Relaxed structures: Ge2SeTe

Biaxial strain was applied to Ge2SeTe in the (001) plane. Positive strain is tensile. Indices refer to the conventional cell of the ordered crystal (Cm). On the hexagonal axes of the simpler crystal in which Ge and Se aren't told apart, (001) is of the type {0001}. The atoms and the rest of the lattice relaxed, so that the only stress is the imposed one.

Ge2SeTe (Cm), relaxed in HSE06 (VASP):
{"group": "Cm", "cell": {"a": 7.544, "b": 4.058, "c": 6.992, "beta": 108.33}, "sites": [["Ge", "2a", 0.0088, 0, 0.9876], ["Ge", "2a", 0.0151, 0.5, 0.5179], ["Se", "2a", 0.2009, 0, 0.7351], ["Te", "2a", 0.2122, 0.5, 0.2384]]}

Ge2SeTe (Cm), -1.5% biaxial strain in the (001) plane, relaxed in HSE06 (VASP) (doubtful: two programs disagree under PBEsol):
{"group": "Cm", "cell": {"a": 7.43, "b": 3.998, "c": 7.056, "beta": 107.7}, "sites": [["Ge", "2a", 0.0072, 0, 0.9896], ["Ge", "2a", 0.0137, 0.5, 0.5191], ["Se", "2a", 0.2027, 0, 0.7334], ["Te", "2a", 0.2134, 0.5, 0.2369]]}

Ge2SeTe (Cm), -1.5% biaxial strain in the (001) plane, relaxed in PBEsol (VASP) (doubtful: two programs disagree under PBEsol):
{"group": "Cm", "cell": {"a": 7.092, "b": 3.989, "c": 7.04, "beta": 108.6}, "sites": [["Ge", "2a", 0.0056, 0.5, 0.517], ["Ge", "2a", 0.496, 0.5, 0.9843], ["Se", "2a", 0.2148, 0, 0.738], ["Te", "2a", 0.2207, 0.5, 0.2397]]}

Ge2SeTe (Cm), -1.5% biaxial strain in the (001) plane, relaxed in r2SCAN (VASP) (doubtful: two programs disagree under PBEsol):
{"group": "Cm", "cell": {"a": 7.546, "b": 4.002, "c": 7.055, "beta": 107.42}, "sites": [["Ge", "2a", 0.0099, 0, 0.9913], ["Ge", "2a", 0.0157, 0.5, 0.5196], ["Se", "2a", 0.1993, 0, 0.732], ["Te", "2a", 0.2121, 0.5, 0.2361]]}

Ge2SeTe (Cm), -1.5% biaxial strain in the (001) plane, relaxed in LDA (GPAW):
{"group": "Cm", "cell": {"a": 6.996, "b": 3.953, "c": 6.983, "beta": 108.6}, "sites": [["Ge", "2a", 0.0044, 0.5, 0.5177], ["Ge", "2a", 0.4947, 0.5, 0.9857], ["Se", "2a", 0.2163, 0, 0.7369], ["Te", "2a", 0.2216, 0.5, 0.2388]]}

Ge2SeTe (Cm), +1.5% biaxial strain in the (001) plane, relaxed in HSE06 (VASP):
{"group": "Cm", "cell": {"a": 7.656, "b": 4.119, "c": 6.933, "beta": 108.86}, "sites": [["Ge", "2a", 0.0105, 0, 0.9867], ["Ge", "2a", 0.0165, 0.5, 0.5176], ["Se", "2a", 0.1991, 0, 0.7357], ["Te", "2a", 0.2109, 0.5, 0.239]]}

Ge2SeTe (Cm), +1.5% biaxial strain in the (001) plane, relaxed in PBEsol (VASP):
{"group": "Cm", "cell": {"a": 7.308, "b": 4.11, "c": 6.921, "beta": 109.8}, "sites": [["Ge", "2a", 0.0089, 0.5, 0.5149], ["Ge", "2a", 0.4999, 0.5, 0.9812], ["Se", "2a", 0.2105, 0, 0.7408], ["Te", "2a", 0.2178, 0.5, 0.2421]]}

Ge2SeTe (Cm), +1.5% biaxial strain in the (001) plane, relaxed in r2SCAN (VASP):
{"group": "Cm", "cell": {"a": 7.775, "b": 4.124, "c": 6.926, "beta": 108.77}, "sites": [["Ge", "2a", 0.013, 0, 0.9876], ["Ge", "2a", 0.0183, 0.5, 0.5177], ["Se", "2a", 0.1961, 0, 0.7349], ["Te", "2a", 0.2095, 0.5, 0.2388]]}

Ge2SeTe (Cm), +1.5% biaxial strain in the (001) plane, relaxed in LDA (GPAW):
{"group": "Cm", "cell": {"a": 7.209, "b": 4.073, "c": 6.855, "beta": 109.83}, "sites": [["Ge", "2a", 0.008, 0.5, 0.515], ["Ge", "2a", 0.4987, 0.5, 0.9815], ["Se", "2a", 0.2118, 0, 0.7406], ["Te", "2a", 0.2185, 0.5, 0.2419]]}

Ge2SeTe (Cm), +3% biaxial strain in the (001) plane, relaxed in HSE06 (VASP):
{"group": "Cm", "cell": {"a": 7.769, "b": 4.18, "c": 6.876, "beta": 109.45}, "sites": [["Ge", "2a", 0.0122, 0, 0.9856], ["Ge", "2a", 0.0178, 0.5, 0.5172], ["Se", "2a", 0.1974, 0, 0.7364], ["Te", "2a", 0.2096, 0.5, 0.2398]]}

Ge2SeTe (Cm), +3% biaxial strain in the (001) plane, relaxed in PBEsol (VASP):
{"group": "Cm", "cell": {"a": 7.416, "b": 4.171, "c": 6.863, "beta": 110.32}, "sites": [["Ge", "2a", 0.0021, 0, 0.9807], ["Ge", "2a", 0.0109, 0.5, 0.5152], ["Se", "2a", 0.208, 0, 0.7408], ["Te", "2a", 0.2159, 0.5, 0.2423]]}

Ge2SeTe (Cm), +3% biaxial strain in the (001) plane, relaxed in r2SCAN (VASP):
{"group": "Cm", "cell": {"a": 7.889, "b": 4.185, "c": 6.87, "beta": 109.35}, "sites": [["Ge", "2a", 0.0146, 0, 0.9865], ["Ge", "2a", 0.0195, 0.5, 0.5176], ["Se", "2a", 0.1947, 0, 0.7354], ["Te", "2a", 0.2082, 0.5, 0.2396]]}

Ge2SeTe (Cm), +3% biaxial strain in the (001) plane, relaxed in LDA (GPAW):
{"group": "Cm", "cell": {"a": 7.316, "b": 4.134, "c": 6.796, "beta": 110.38}, "sites": [["Ge", "2a", 0.0007, 0, 0.9806], ["Ge", "2a", 0.0099, 0.5, 0.5148], ["Se", "2a", 0.2096, 0, 0.7412], ["Te", "2a", 0.2168, 0.5, 0.2424]]}

Ge2SeTe (Cm), +3% biaxial strain in the (001) plane, other dimensions held, relaxed in HSE06 (VASP):
{"group": "Cm", "cell": {"a": 7.77, "b": 4.18, "c": 7.015, "beta": 108.9}, "sites": [["Ge", "2a", 0.0139, 0, 0.9876], ["Ge", "2a", 0.0185, 0.5, 0.5176], ["Se", "2a", 0.1956, 0, 0.7349], ["Te", "2a", 0.2089, 0.5, 0.2388]]}

Ge2SeTe (Cm), +3% biaxial strain in the (001) plane, other dimensions held, relaxed in PBEsol (VASP):
{"group": "Cm", "cell": {"a": 7.416, "b": 4.171, "c": 7.002, "beta": 109.74}, "sites": [["Ge", "2a", 0.0039, 0, 0.9829], ["Ge", "2a", 0.012, 0.5, 0.5159], ["Se", "2a", 0.2062, 0, 0.7392], ["Te", "2a", 0.2149, 0.5, 0.241]]}

Ge2SeTe (Cm), +3% biaxial strain in the (001) plane, other dimensions held, relaxed in r2SCAN (VASP):
{"group": "Cm", "cell": {"a": 7.89, "b": 4.185, "c": 7.012, "beta": 108.73}, "sites": [["Ge", "2a", 0.0162, 0, 0.9886], ["Ge", "2a", 0.0203, 0.5, 0.5181], ["Se", "2a", 0.193, 0, 0.734], ["Te", "2a", 0.2075, 0.5, 0.2384]]}

Ge2SeTe (Cm), +3% biaxial strain in the (001) plane, other dimensions held, relaxed in LDA (GPAW):
{"group": "Cm", "cell": {"a": 7.316, "b": 4.134, "c": 6.937, "beta": 109.83}, "sites": [["Ge", "2a", 0.0026, 0, 0.9826], ["Ge", "2a", 0.0108, 0.5, 0.5153], ["Se", "2a", 0.2078, 0, 0.7397], ["Te", "2a", 0.2158, 0.5, 0.2414]]}
